Al3Sb (I4/mmm)

This crystal was derived from In (I4/mmm) by replacing 75% of the In by Al in an ordered pattern, then replacing In by Sb.

How was it computed?
We optimised the atoms and lattice with plane-wave PBEsol in our DFT code, keeping the symmetry. For comparison we relaxed it with the machine-learned potential PET-OMat-S.

Computing times, on virtual CPUs of a shared Intel Xeon (Granite Rapids) server
Method | k-points | One run
PBEsol (our DFT code) | 12×12×12 | 42 s on 1 CPU
r2SCAN (VASP) | 12×12×12 | not given
PET-OMat-S | n/a | under 1 s on 1 CPU
One run is the wall time to compute the 4-atom cell from scratch, at fixed geometry with those k-points, plus any analysis of its bands, orbitals and charges, which differs between methods.

A machine-learned potential finds that this structure, once disturbed, distorts and gains at least 75 meV per atom. The density of states is a broadened average over interpolated bands, and can be 20% or more from the value at the Fermi level itself. The Fermi velocity is from interpolated bands, which at times puts it 10 to 20% too low.

Where are the atoms?
The crystal is tetragonal (I4/mmm). Its primitive cell in fractional coordinates:
a, b, c = 5.382, 5.382, 5.382 Å; α, β, γ = 134.77°, 134.77°, 65.89°
Al 0 0 0
Al 0.5 0.5 0
Al 0.75 0.25 0.5
Sb 0.25 0.75 0.5

What does the calculation predict?
Formation energy (eV/atom): PBEsol gives 0.170, PET-OMat-S gives 0.201
Volume per atom (Å³): PBEsol gives 19.35, PET-OMat-S gives 19.99
Density of states at E_F (states/eV per atom): PBEsol gives 0.49
Highest phonon at Γ (cm⁻¹): PBEsol gives 218, PET-OMat-S gives 209
Mean Fermi velocity (10⁵ m/s): PBEsol gives 11.7

It has no band gap in PBEsol, and the states at the Fermi level are mainly Al p, Al s and Sb p.

What is known of its stability?
At 0 K, PBEsol finds it unstable, with imaginary vibration at the zone centre (down to 26i cm⁻¹). In PBEsol it is unstable against its elements.